Relaxed structures: HgZnSe2

The Zn and Hg atoms of HgZnSe2 were arranged in different patterns on the sites that they share. All patterns used one cell of 16 atoms with 8 of these sites, and the atoms and the lattice relaxed.

HgZnSe2 (R3m), relaxed in HSE06 (VASP):
{"group": "R3m", "cell": {"a": 4.194, "c": 20.672}, "sites": [["Hg", "3a", 0, 0, 0.5124], ["Se", "3a", 0, 0, 0.1282], ["Se", "3a", 0, 0, 0.6405], ["Zn", "3a", 0, 0, 0.0093]]}

HgZnSe2 (P-4m2), Pm order with 67% unlike pairs, relaxed in HSE06 (VASP):
{"group": "P-4m2", "cell": {"a": 4.182, "c": 5.985}, "sites": [["Hg", "1c", 0.5, 0.5, 0.5], ["Se", "2g", 0, 0.5, 0.2253], ["Zn", "1a", 0, 0, 0]]}

HgZnSe2 (P-4m2), Pm order with 67% unlike pairs, relaxed in PBEsol (VASP):
{"group": "P-4m2", "cell": {"a": 4.141, "c": 5.953}, "sites": [["Hg", "1c", 0.5, 0.5, 0.5], ["Se", "2g", 0, 0.5, 0.2233], ["Zn", "1a", 0, 0, 0]]}

HgZnSe2 (P-4m2), Pm order with 67% unlike pairs, relaxed in r2SCAN (VASP):
{"group": "P-4m2", "cell": {"a": 4.161, "c": 6.0}, "sites": [["Hg", "1c", 0.5, 0.5, 0.5], ["Se", "2g", 0, 0.5, 0.2224], ["Zn", "1a", 0, 0, 0]]}

HgZnSe2 (Ima2), relaxed in HSE06 (VASP):
{"group": "Ima2", "cell": {"a": 8.402, "b": 8.417, "c": 11.858}, "sites": [["Hg", "4a", 0, 0, 0.5111], ["Hg", "4b", 0.25, 0.2449, 0.2624], ["Se", "4b", 0.25, 0.5125, 0.1451], ["Se", "4b", 0.25, 0.5128, 0.6327], ["Se", "8c", 0.0119, 0.7377, 0.3883], ["Zn", "4a", 0, 0, 0.0139], ["Zn", "4b", 0.25, 0.749, 0.7639]]}

HgZnSe2 (Ima2), relaxed in PBEsol (VASP):
{"group": "Ima2", "cell": {"a": 8.331, "b": 8.357, "c": 11.746}, "sites": [["Hg", "4a", 0, 0, 0.5103], ["Hg", "4b", 0.25, 0.2443, 0.2621], ["Se", "4b", 0.25, 0.5136, 0.1457], ["Se", "4b", 0.25, 0.5142, 0.6324], ["Se", "8c", 0.0127, 0.7364, 0.3884], ["Zn", "4a", 0, 0, 0.0144], ["Zn", "4b", 0.25, 0.7485, 0.7642]]}

HgZnSe2 (Ima2), relaxed in r2SCAN (VASP):
{"group": "Ima2", "cell": {"a": 8.376, "b": 8.411, "c": 11.816}, "sites": [["Hg", "4a", 0, 0, 0.986], ["Hg", "4b", 0.25, 0.2448, 0.7373], ["Se", "4b", 0.25, 0.5147, 0.622], ["Se", "4b", 0.25, 0.5152, 0.1096], ["Se", "8c", 0.0125, 0.7353, 0.8652], ["Zn", "4a", 0, 0, 0.4917], ["Zn", "4b", 0.25, 0.7497, 0.2419]]}

HgZnSe2 (Cm), Pm order with 50% unlike pairs, relaxed in HSE06 (VASP):
{"group": "Cm", "cell": {"a": 7.263, "b": 4.194, "c": 7.304, "beta": 109.37}, "sites": [["Hg", "2a", 0.0046, 0, 0.9798], ["Se", "2a", 0.3768, 0.5, 0.5956], ["Se", "2a", 0.3888, 0, 0.1325], ["Zn", "2a", 0.0081, 0.5, 0.4894]]}

HgZnSe2 (Cm), Pm order with 50% unlike pairs, relaxed in PBEsol (VASP):
{"group": "Cm", "cell": {"a": 7.193, "b": 4.154, "c": 7.254, "beta": 109.3}, "sites": [["Hg", "2a", 0.0427, 0, 0.0218], ["Se", "2a", 0.1571, 0.5, 0.8653], ["Se", "2a", 0.1704, 0, 0.4058], ["Zn", "2a", 0.0383, 0.5, 0.5098]]}

HgZnSe2 (Cm), Pm order with 50% unlike pairs, relaxed in r2SCAN (VASP):
{"group": "Cm", "cell": {"a": 7.23, "b": 4.174, "c": 7.306, "beta": 109.26}, "sites": [["Hg", "2a", 0.0046, 0, 0.9775], ["Se", "2a", 0.3757, 0.5, 0.5941], ["Se", "2a", 0.3905, 0, 0.1358], ["Zn", "2a", 0.0075, 0.5, 0.4899]]}
